Relaxed structures: BaSrHf2O6

The Sr and Ba atoms of BaSrHf2O6 were arranged in different patterns on the sites that they share. All patterns used one cell of 20 atoms with 4 of these sites, and the atoms and the lattice relaxed.

BaSrHf2O6 (I4/mmm), relaxed in PBE (Quantum ESPRESSO):
{"group": "I4/mmm", "cell": {"a": 5.913, "c": 8.361}, "sites": [["Ba", "2a", 0, 0, 0], ["Hf", "4d", 0, 0.5, 0.25], ["O", "4c", 0, 0.5, 0], ["O", "8f", 0.25, 0.25, 0.25], ["Sr", "2b", 0, 0, 0.5]]}

BaSrHf2O6 (P4/mmm), P4/mmm order with 67% unlike pairs, relaxed in PBE (Quantum ESPRESSO):
{"group": "P4/mmm", "cell": {"a": 5.912, "c": 4.178}, "sites": [["Ba", "1c", 0.5, 0.5, 0], ["Hf", "2e", 0, 0.5, 0.5], ["O", "2f", 0, 0.5, 0], ["O", "4k", 0.247, 0.247, 0.5], ["Sr", "1a", 0, 0, 0]]}

BaSrHf2O6 (P4/mmm), P4/mmm order with 33% unlike pairs, relaxed in PBE (Quantum ESPRESSO):
{"group": "P4/mmm", "cell": {"a": 4.18, "c": 8.358}, "sites": [["Ba", "1a", 0, 0, 0], ["Hf", "2h", 0.5, 0.5, 0.2533], ["O", "1c", 0.5, 0.5, 0], ["O", "1d", 0.5, 0.5, 0.5], ["O", "4i", 0, 0.5, 0.2565], ["Sr", "1b", 0, 0, 0.5]]}
